Relaxed structures: AgCuAl3

A uniaxial stress strained AgCuAl3 along [100]. Positive strain is tensile. Indices refer to the conventional cell of the ordered crystal (Cm). The atoms and the rest of the lattice relaxed, so that the only stress is the imposed one.

AgCuAl3 (Cm), relaxed in LDA (VASP):
{"group": "Cm", "cell": {"a": 8.661, "b": 2.866, "c": 6.861, "beta": 119.96}, "sites": [["Ag", "2a", 0.2047, 0, 0.8055], ["Al", "2a", 0.0109, 0, 0.0053], ["Al", "2a", 0.0856, 0.5, 0.3793], ["Al", "2a", 0.3955, 0, 0.5907], ["Cu", "2a", 0.3032, 0.5, 0.2193]]}

AgCuAl3 (Cm), relaxed in PBEsol (SIESTA):
{"group": "Cm", "cell": {"a": 8.807, "b": 2.877, "c": 6.887, "beta": 120.03}, "sites": [["Ag", "2a", 0.2943, 0.5, 0.1919], ["Al", "2a", 0.1057, 0.5, 0.4117], ["Al", "2a", 0.4135, 0, 0.6176], ["Al", "2a", 0.4889, 0.5, 0.994], ["Cu", "2a", 0.1975, 0, 0.7848]]}

AgCuAl3 (Cm), +0.8% uniaxial strain along [100], relaxed in r2SCAN (VASP):
{"group": "Cm", "cell": {"a": 8.875, "b": 2.877, "c": 6.898, "beta": 120.26}, "sites": [["Ag", "2a", 0.2048, 0, 0.8049], ["Al", "2a", 0.0119, 0, 0.0048], ["Al", "2a", 0.0856, 0.5, 0.3797], ["Al", "2a", 0.3939, 0, 0.5894], ["Cu", "2a", 0.3037, 0.5, 0.2212]]}

AgCuAl3 (Cm), +0.8% uniaxial strain along [100], relaxed in LDA (VASP):
{"group": "Cm", "cell": {"a": 8.731, "b": 2.86, "c": 6.85, "beta": 120.23}, "sites": [["Ag", "2a", 0.2946, 0.5, 0.1939], ["Al", "2a", 0.1048, 0.5, 0.4102], ["Al", "2a", 0.4149, 0, 0.6203], ["Al", "2a", 0.4885, 0.5, 0.9953], ["Cu", "2a", 0.1972, 0, 0.7803]]}

AgCuAl3 (Cm), +0.8% uniaxial strain along [100], relaxed in PBEsol (SIESTA):
{"group": "Cm", "cell": {"a": 8.878, "b": 2.871, "c": 6.872, "beta": 120.29}, "sites": [["Ag", "2a", 0.2935, 0.5, 0.1913], ["Al", "2a", 0.1061, 0.5, 0.4125], ["Al", "2a", 0.4141, 0, 0.6173], ["Al", "2a", 0.4884, 0.5, 0.9947], ["Cu", "2a", 0.1979, 0, 0.7842]]}

AgCuAl3 (Cm), +1.6% uniaxial strain along [100], relaxed in r2SCAN (VASP):
{"group": "Cm", "cell": {"a": 8.946, "b": 2.868, "c": 6.888, "beta": 120.53}, "sites": [["Ag", "2a", 0.2942, 0.5, 0.1943], ["Al", "2a", 0.1064, 0.5, 0.4113], ["Al", "2a", 0.4151, 0, 0.6201], ["Al", "2a", 0.4873, 0.5, 0.9958], ["Cu", "2a", 0.197, 0, 0.7784]]}

AgCuAl3 (Cm), +1.6% uniaxial strain along [100], relaxed in LDA (VASP):
{"group": "Cm", "cell": {"a": 8.8, "b": 2.852, "c": 6.843, "beta": 120.5}, "sites": [["Ag", "2a", 0.2937, 0.5, 0.1931], ["Al", "2a", 0.1052, 0.5, 0.4111], ["Al", "2a", 0.4155, 0, 0.6199], ["Al", "2a", 0.4878, 0.5, 0.9959], ["Cu", "2a", 0.1977, 0, 0.78]]}

AgCuAl3 (Cm), +1.6% uniaxial strain along [100], relaxed in PBEsol (SIESTA):
{"group": "Cm", "cell": {"a": 8.948, "b": 2.863, "c": 6.853, "beta": 120.51}, "sites": [["Ag", "2a", 0.2926, 0.5, 0.1907], ["Al", "2a", 0.1064, 0.5, 0.4131], ["Al", "2a", 0.4147, 0, 0.6169], ["Al", "2a", 0.4878, 0.5, 0.9954], ["Cu", "2a", 0.1985, 0, 0.7839]]}

AgCuAl3 (Cm), +2.4% uniaxial strain along [100], relaxed in r2SCAN (VASP) (doubtful):
{"group": "Cm", "cell": {"a": 9.016, "b": 2.861, "c": 6.868, "beta": 120.75}, "sites": [["Ag", "2a", 0.2931, 0.5, 0.1935], ["Al", "2a", 0.1068, 0.5, 0.412], ["Al", "2a", 0.4158, 0, 0.6198], ["Al", "2a", 0.4865, 0.5, 0.9965], ["Cu", "2a", 0.1977, 0, 0.7782]]}

AgCuAl3 (Cm), +2.4% uniaxial strain along [100], relaxed in LDA (VASP):
{"group": "Cm", "cell": {"a": 8.869, "b": 2.842, "c": 6.826, "beta": 120.74}, "sites": [["Ag", "2a", 0.2927, 0.5, 0.1922], ["Al", "2a", 0.1057, 0.5, 0.412], ["Al", "2a", 0.4161, 0, 0.6194], ["Al", "2a", 0.4871, 0.5, 0.9965], ["Cu", "2a", 0.1984, 0, 0.7799]]}

AgCuAl3 (Cm), +2.4% uniaxial strain along [100], relaxed in PBEsol (SIESTA):
{"group": "Cm", "cell": {"a": 9.019, "b": 2.857, "c": 6.835, "beta": 120.72}, "sites": [["Ag", "2a", 0.2916, 0.5, 0.1899], ["Al", "2a", 0.1068, 0.5, 0.4137], ["Al", "2a", 0.4153, 0, 0.6166], ["Al", "2a", 0.4872, 0.5, 0.9962], ["Cu", "2a", 0.1991, 0, 0.7837]]}

AgCuAl3 (Cm), +2.4% uniaxial strain along [100], other dimensions held, relaxed in r2SCAN (VASP):
{"group": "Cm", "cell": {"a": 9.016, "b": 2.883, "c": 6.951, "beta": 120.57}, "sites": [["Ag", "2a", 0.2063, 0, 0.8061], ["Al", "2a", 0.0133, 0, 0.0037], ["Al", "2a", 0.0842, 0.5, 0.379], ["Al", "2a", 0.3934, 0, 0.5885], ["Cu", "2a", 0.3028, 0.5, 0.2228]]}

AgCuAl3 (Cm), +2.4% uniaxial strain along [100], other dimensions held, relaxed in LDA (VASP):
{"group": "Cm", "cell": {"a": 8.869, "b": 2.867, "c": 6.902, "beta": 120.55}, "sites": [["Ag", "2a", 0.2931, 0.5, 0.1925], ["Al", "2a", 0.1053, 0.5, 0.4113], ["Al", "2a", 0.4162, 0, 0.6208], ["Al", "2a", 0.4874, 0.5, 0.9965], ["Cu", "2a", 0.198, 0, 0.7789]]}

AgCuAl3 (Cm), +2.4% uniaxial strain along [100], other dimensions held, relaxed in PBEsol (SIESTA):
{"group": "Cm", "cell": {"a": 9.019, "b": 2.879, "c": 6.923, "beta": 120.62}, "sites": [["Ag", "2a", 0.2919, 0.5, 0.1898], ["Al", "2a", 0.1065, 0.5, 0.4135], ["Al", "2a", 0.4154, 0, 0.6176], ["Al", "2a", 0.4872, 0.5, 0.9958], ["Cu", "2a", 0.1989, 0, 0.7833]]}
